Relaxed structures: C10H10Br2N2

Hydrostatic pressure was applied to C10H10Br2N2. The atoms and the lattice relaxed at each pressure.

C10H10Br2N2 (P-1), relaxed in rVV10:
{"group": "P-1", "cell": {"a": 6.141, "b": 7.326, "c": 7.433, "alpha": 62.24, "beta": 72.73, "gamma": 72.96}, "sites": [["Br", "2i", 0.1071, 0.1544, 0.1547], ["C", "2i", 0.1245, 0.4648, 0.4652], ["C", "2i", 0.2462, 0.5883, 0.2718], ["C", "2i", 0.2475, 0.2736, 0.5914], ["C", "2i", 0.48, 0.5203, 0.2113], ["C", "2i", 0.4812, 0.2121, 0.5237], ["H", "2i", 0.1635, 0.7385, 0.1675], ["H", "2i", 0.1661, 0.1718, 0.7435], ["H", "2i", 0.2325, 0.7171, 0.7151], ["H", "2i", 0.4106, 0.9298, 0.384], ["H", "2i", 0.4125, 0.3886, 0.9318], ["N", "2i", 0.4097, 0.6646, 0.663]]}

C10H10Br2N2 (P-1), at 1 GPa, relaxed in rVV10:
{"group": "P-1", "cell": {"a": 6.393, "b": 7.015, "c": 7.043, "alpha": 63.3, "beta": 70.99, "gamma": 71.05}, "sites": [["Br", "2i", 0.1057, 0.161, 0.1612], ["C", "2i", 0.1234, 0.4655, 0.4657], ["C", "2i", 0.2444, 0.2689, 0.597], ["C", "2i", 0.2445, 0.5959, 0.2683], ["C", "2i", 0.4767, 0.2102, 0.5318], ["C", "2i", 0.4768, 0.5306, 0.2101], ["H", "2i", 0.162, 0.1611, 0.7515], ["H", "2i", 0.1621, 0.7498, 0.1598], ["H", "2i", 0.237, 0.7094, 0.7087], ["H", "2i", 0.4161, 0.3733, 0.9351], ["H", "2i", 0.4163, 0.9346, 0.3717], ["N", "2i", 0.414, 0.6589, 0.6583]]}

C10H10Br2N2 (P-1), at 1 GPa, relaxed in r2SCAN+D3(BJ):
{"group": "P-1", "cell": {"a": 6.398, "b": 6.997, "c": 7.017, "alpha": 64.25, "beta": 70.07, "gamma": 70.15}, "sites": [["Br", "2i", 0.108, 0.1601, 0.1603], ["C", "2i", 0.1244, 0.4654, 0.4658], ["C", "2i", 0.2453, 0.2712, 0.5947], ["C", "2i", 0.2465, 0.5929, 0.2714], ["C", "2i", 0.4788, 0.2125, 0.5295], ["C", "2i", 0.48, 0.5268, 0.2136], ["H", "2i", 0.1622, 0.1658, 0.7469], ["H", "2i", 0.1642, 0.7449, 0.1649], ["H", "2i", 0.2331, 0.7111, 0.7083], ["H", "2i", 0.4123, 0.3798, 0.9299], ["H", "2i", 0.4143, 0.9308, 0.3761], ["N", "2i", 0.4112, 0.6599, 0.6575]]}

C10H10Br2N2 (P-1), at 1 GPa, relaxed in HSE06+D3(BJ):
{"group": "P-1", "cell": {"a": 6.119, "b": 7.141, "c": 7.188, "alpha": 62.77, "beta": 72.34, "gamma": 72.47}, "sites": [["Br", "2i", 0.107, 0.1559, 0.1561], ["C", "2i", 0.1253, 0.4645, 0.4649], ["C", "2i", 0.2473, 0.2709, 0.5928], ["C", "2i", 0.2475, 0.5905, 0.2703], ["C", "2i", 0.4821, 0.2104, 0.5253], ["C", "2i", 0.4825, 0.5224, 0.2107], ["H", "2i", 0.1644, 0.1668, 0.7463], ["H", "2i", 0.1648, 0.7431, 0.1647], ["H", "2i", 0.2299, 0.7163, 0.7139], ["H", "2i", 0.4087, 0.3845, 0.9335], ["H", "2i", 0.4094, 0.9332, 0.3807], ["N", "2i", 0.4082, 0.6641, 0.6621]]}

C10H10Br2N2 (P-1), at 2 GPa, relaxed in rVV10:
{"group": "P-1", "cell": {"a": 6.469, "b": 6.836, "c": 6.846, "alpha": 63.09, "beta": 70.64, "gamma": 70.66}, "sites": [["Br", "2i", 0.1012, 0.1668, 0.1669], ["C", "2i", 0.1225, 0.4659, 0.466], ["C", "2i", 0.2427, 0.6018, 0.2642], ["C", "2i", 0.2428, 0.2644, 0.6021], ["C", "2i", 0.4737, 0.5379, 0.2073], ["C", "2i", 0.4737, 0.2074, 0.5382], ["H", "2i", 0.1601, 0.7585, 0.1512], ["H", "2i", 0.1603, 0.1516, 0.759], ["H", "2i", 0.2411, 0.7048, 0.7048], ["H", "2i", 0.4197, 0.9404, 0.3616], ["H", "2i", 0.4198, 0.3619, 0.9406], ["N", "2i", 0.4175, 0.6558, 0.6558]]}

C10H10Br2N2 (P-1), at 2 GPa, relaxed in r2SCAN+D3(BJ):
{"group": "P-1", "cell": {"a": 6.453, "b": 6.817, "c": 6.826, "alpha": 64.06, "beta": 69.89, "gamma": 69.91}, "sites": [["Br", "2i", 0.1035, 0.1651, 0.1651], ["C", "2i", 0.1236, 0.4658, 0.4659], ["C", "2i", 0.2441, 0.267, 0.5992], ["C", "2i", 0.2444, 0.5986, 0.2669], ["C", "2i", 0.4764, 0.21, 0.535], ["C", "2i", 0.4766, 0.5342, 0.2103], ["H", "2i", 0.1612, 0.1565, 0.7539], ["H", "2i", 0.1616, 0.7531, 0.1562], ["H", "2i", 0.2371, 0.7061, 0.7054], ["H", "2i", 0.4163, 0.3682, 0.9359], ["H", "2i", 0.4168, 0.9361, 0.3672], ["N", "2i", 0.4145, 0.6564, 0.6558]]}

C10H10Br2N2 (P-1), at 2 GPa, relaxed in HSE06+D3(BJ):
{"group": "P-1", "cell": {"a": 6.307, "b": 6.885, "c": 6.887, "alpha": 63.53, "beta": 71.06, "gamma": 71.06}, "sites": [["Br", "2i", 0.1051, 0.1626, 0.1624], ["C", "2i", 0.1244, 0.4652, 0.4652], ["C", "2i", 0.2452, 0.5972, 0.2669], ["C", "2i", 0.2454, 0.267, 0.5972], ["C", "2i", 0.4787, 0.5316, 0.2091], ["C", "2i", 0.4789, 0.2092, 0.5315], ["H", "2i", 0.1621, 0.7528, 0.1576], ["H", "2i", 0.1624, 0.1577, 0.7527], ["H", "2i", 0.2343, 0.7089, 0.7092], ["H", "2i", 0.4132, 0.937, 0.3711], ["H", "2i", 0.4135, 0.3708, 0.9371], ["N", "2i", 0.4122, 0.6586, 0.6588]]}

C10H10Br2N2 (P-1), at 3 GPa, relaxed in rVV10:
{"group": "P-1", "cell": {"a": 6.521, "b": 6.69, "c": 6.733, "alpha": 62.3, "beta": 70.28, "gamma": 70.4}, "sites": [["Br", "2i", 0.0961, 0.1721, 0.1721], ["C", "2i", 0.1217, 0.465, 0.4676], ["C", "2i", 0.2385, 0.2582, 0.6114], ["C", "2i", 0.2441, 0.6034, 0.2613], ["C", "2i", 0.4683, 0.1998, 0.5516], ["C", "2i", 0.4739, 0.5379, 0.2084], ["H", "2i", 0.1536, 0.1422, 0.7707], ["H", "2i", 0.1637, 0.7628, 0.1414], ["H", "2i", 0.2446, 0.7097, 0.6926], ["H", "2i", 0.4178, 0.3604, 0.9425], ["H", "2i", 0.4277, 0.9516, 0.3424], ["N", "2i", 0.4204, 0.6602, 0.6463]]}

C10H10Br2N2 (P-1), at 3 GPa, relaxed in HSE06+D3(BJ):
{"group": "P-1", "cell": {"a": 6.398, "b": 6.711, "c": 6.774, "alpha": 62.33, "beta": 70.43, "gamma": 70.66}, "sites": [["Br", "2i", 0.0965, 0.169, 0.1692], ["C", "2i", 0.1232, 0.4641, 0.4677], ["C", "2i", 0.2392, 0.2599, 0.61], ["C", "2i", 0.2471, 0.5991, 0.2636], ["C", "2i", 0.4707, 0.2001, 0.5496], ["C", "2i", 0.4785, 0.5312, 0.2112], ["H", "2i", 0.153, 0.1474, 0.7691], ["H", "2i", 0.1671, 0.7578, 0.1455], ["H", "2i", 0.2404, 0.7149, 0.6928], ["H", "2i", 0.4113, 0.3697, 0.9389], ["H", "2i", 0.425, 0.9502, 0.3454], ["N", "2i", 0.4171, 0.6641, 0.6459]]}

C10H10Br2N2 (P-1), at 4 GPa, relaxed in rVV10:
{"group": "P-1", "cell": {"a": 6.534, "b": 6.575, "c": 6.643, "alpha": 61.79, "beta": 70.33, "gamma": 70.44}, "sites": [["Br", "2i", 0.0931, 0.1744, 0.1761], ["C", "2i", 0.1213, 0.4664, 0.4666], ["C", "2i", 0.2404, 0.2567, 0.6128], ["C", "2i", 0.2406, 0.6101, 0.2553], ["C", "2i", 0.4694, 0.2013, 0.5506], ["C", "2i", 0.4696, 0.5481, 0.2009], ["H", "2i", 0.1577, 0.1362, 0.7753], ["H", "2i", 0.1577, 0.7701, 0.1324], ["H", "2i", 0.2468, 0.6999, 0.6984], ["H", "2i", 0.4241, 0.3454, 0.9531], ["H", "2i", 0.4246, 0.952, 0.3422], ["N", "2i", 0.4222, 0.6527, 0.6514]]}

C10H10Br2N2 (P-1), at 4 GPa, relaxed in HSE06+D3(BJ):
{"group": "P-1", "cell": {"a": 6.388, "b": 6.593, "c": 6.658, "alpha": 62.57, "beta": 70.71, "gamma": 70.82}, "sites": [["Br", "2i", 0.0962, 0.17, 0.171], ["C", "2i", 0.123, 0.4654, 0.4661], ["C", "2i", 0.2424, 0.2594, 0.6081], ["C", "2i", 0.243, 0.605, 0.2586], ["C", "2i", 0.4739, 0.2032, 0.5448], ["C", "2i", 0.4744, 0.5411, 0.2039], ["H", "2i", 0.1588, 0.143, 0.769], ["H", "2i", 0.1595, 0.764, 0.1398], ["H", "2i", 0.2407, 0.7041, 0.7011], ["H", "2i", 0.4179, 0.3555, 0.9479], ["H", "2i", 0.4189, 0.948, 0.3507], ["N", "2i", 0.4175, 0.6557, 0.6532]]}
